Relaxed structures: TiSnS3Se

In TiSnS3Se, one Se atom in 4 was replaced by Br, Sb or Bi. All runs used one cell of 24 atoms, in which the atoms and the lattice relaxed.

TiSnS3Se (P3m1), relaxed in r2SCAN+D3(BJ) (VASP):
{"group": "P3m1", "cell": {"a": 3.576, "c": 11.939}, "sites": [["S", "1a", 0, 0, 0.4921], ["S", "1a", 0, 0, 0.9979], ["S", "1b", "1/3", "2/3", 0.7482], ["Se", "1c", "2/3", "1/3", 0.2546], ["Sn", "1c", "2/3", "1/3", 0.873], ["Ti", "1b", "1/3", "2/3", 0.3842]]}

TiSnS3Se (P3m1), relaxed in LDA (CP2K):
{"group": "P3m1", "cell": {"a": 3.516, "c": 11.571}, "sites": [["S", "1a", 0, 0, 0.5038], ["S", "1a", 0, 0, 0.9978], ["S", "1b", "1/3", "2/3", 0.257], ["Se", "1c", "2/3", "1/3", 0.7494], ["Sn", "1c", "2/3", "1/3", 0.1276], ["Ti", "1b", "1/3", "2/3", 0.6144]]}

Br substituting for Se in TiSnS3Se (P3m1), 1 in 4, spin-polarized, relaxed in r2SCAN+D3(BJ) (VASP):
{"group": "P3m1", "cell": {"a": 7.156, "c": 11.957}, "sites": [["Br", "1a", 0, 0, 0.7501], ["S", "1b", "1/3", "2/3", 0.2526], ["S", "1c", "2/3", "1/3", 0.0035], ["S", "1c", "2/3", "1/3", 0.5019], ["S", "3d", 0.1647, 0.3295, 0.5076], ["S", "3d", 0.1666, 0.3332, 0.0038], ["S", "3d", 0.3334, 0.1667, 0.2529], ["Se", "3d", 0.5006, 0.0012, 0.7437], ["Sn", "1a", 0, 0, 0.1288], ["Sn", "3d", 0.5001, 0.0002, 0.1284], ["Ti", "1b", "1/3", "2/3", 0.6112], ["Ti", "3d", 0.3458, 0.1729, 0.6143]]}

Br substituting for Se in TiSnS3Se (P3m1), 1 in 4, spin-polarized, relaxed in LDA (CP2K):
{"group": "P3m1", "cell": {"a": 7.053, "c": 11.557}, "sites": [["Br", "1a", 0, 0, 0.7527], ["S", "1b", "1/3", "2/3", 0.2581], ["S", "1c", "2/3", "1/3", 0.4978], ["S", "1c", "2/3", "1/3", 0.9989], ["S", "3d", 0.1645, 0.329, 0.5038], ["S", "3d", 0.1667, 0.3334, 0.9994], ["S", "3d", 0.3333, 0.1667, 0.2583], ["Se", "3d", 0.5007, 0.0014, 0.7472], ["Sn", "1a", 0, 0, 0.1293], ["Sn", "3d", 0.5001, 0.0003, 0.1291], ["Ti", "1b", "1/3", "2/3", 0.6102], ["Ti", "3d", 0.3459, 0.173, 0.6132]]}

Sb substituting for Se in TiSnS3Se (P3m1), 1 in 4, relaxed in r2SCAN+D3(BJ) (VASP):
{"group": "P3m1", "cell": {"a": 7.137, "c": 12.195}, "sites": [["S", "1b", "1/3", "2/3", 0.254], ["S", "1c", "2/3", "1/3", 0.0081], ["S", "1c", "2/3", "1/3", 0.4998], ["S", "3d", 0.1667, 0.3333, 0.5062], ["S", "3d", 0.1679, 0.3359, 0.0075], ["S", "3d", 0.3317, 0.1658, 0.2524], ["Sb", "1a", 0, 0, 0.7669], ["Se", "3d", 0.0007, 0.5004, 0.7403], ["Sn", "1a", 0, 0, 0.1284], ["Sn", "3d", 0.0001, 0.5, 0.1311], ["Ti", "1b", "1/3", "2/3", 0.6138], ["Ti", "3d", 0.3396, 0.1698, 0.6055]]}

Sb substituting for Se in TiSnS3Se (P3m1), 1 in 4, relaxed in LDA (CP2K):
{"group": "P3m1", "cell": {"a": 7.038, "c": 11.753}, "sites": [["S", "1b", "1/3", "2/3", 0.2591], ["S", "1c", "2/3", "1/3", 0.0028], ["S", "1c", "2/3", "1/3", 0.4962], ["S", "3d", 0.1664, 0.3329, 0.504], ["S", "3d", 0.1685, 0.337, 0.0012], ["S", "3d", 0.3307, 0.1654, 0.2565], ["Sb", "1a", 0, 0, 0.7719], ["Se", "3d", 0.0005, 0.5002, 0.7451], ["Sn", "1a", 0, 0, 0.1266], ["Sn", "3d", 0.0001, 0.5, 0.1309], ["Ti", "1b", "1/3", "2/3", 0.6123], ["Ti", "3d", 0.3414, 0.1707, 0.606]]}

Bi substituting for Se in TiSnS3Se (P3m1), 1 in 4, relaxed in r2SCAN+D3(BJ) (VASP):
{"group": "P3m1", "cell": {"a": 7.145, "c": 12.251}, "sites": [["Bi", "1a", 0, 0, 0.773], ["S", "1b", "1/3", "2/3", 0.2542], ["S", "1c", "2/3", "1/3", 0.0096], ["S", "1c", "2/3", "1/3", 0.4972], ["S", "3d", 0.1662, 0.3324, 0.506], ["S", "3d", 0.1679, 0.3358, 0.0091], ["S", "3d", 0.3317, 0.1659, 0.2528], ["Se", "3d", 0.0008, 0.5004, 0.7382], ["Sn", "1a", 0, 0, 0.1298], ["Sn", "3d", 0.5001, 0.0002, 0.1322], ["Ti", "1b", "1/3", "2/3", 0.612], ["Ti", "3d", 0.3431, 0.1716, 0.6031]]}

Bi substituting for Se in TiSnS3Se (P3m1), 1 in 4, relaxed in PBE+D3(BJ) (VASP):
{"group": "P3m1", "cell": {"a": 7.114, "c": 11.967}, "sites": [["Bi", "1a", 0, 0, 0.78], ["S", "1b", "1/3", "2/3", 0.2587], ["S", "1c", "2/3", "1/3", 0.004], ["S", "1c", "2/3", "1/3", 0.4926], ["S", "3d", 0.1662, 0.3323, 0.5041], ["S", "3d", 0.1686, 0.3372, 0.0026], ["S", "3d", 0.3311, 0.1655, 0.2566], ["Se", "3d", 0.0004, 0.5002, 0.7435], ["Sn", "1a", 0, 0, 0.128], ["Sn", "3d", 0.5001, 0.0002, 0.1317], ["Ti", "1b", "1/3", "2/3", 0.6118], ["Ti", "3d", 0.3452, 0.1726, 0.6032]]}

Bi substituting for Se in TiSnS3Se (P3m1), 1 in 4, relaxed in LDA (CP2K):
{"group": "P3m1", "cell": {"a": 7.041, "c": 11.869}, "sites": [["Bi", "1a", 0, 0, 0.777], ["S", "1b", "1/3", "2/3", 0.2594], ["S", "1c", "2/3", "1/3", 0.0057], ["S", "1c", "2/3", "1/3", 0.4927], ["S", "3d", 0.1659, 0.3318, 0.5034], ["S", "3d", 0.1685, 0.3371, 0.0045], ["S", "3d", 0.3314, 0.1657, 0.2573], ["Se", "3d", 0.0008, 0.5004, 0.7416], ["Sn", "1a", 0, 0, 0.1293], ["Sn", "3d", 0.5001, 0.0002, 0.1327], ["Ti", "1b", "1/3", "2/3", 0.61], ["Ti", "3d", 0.345, 0.1725, 0.6024]]}
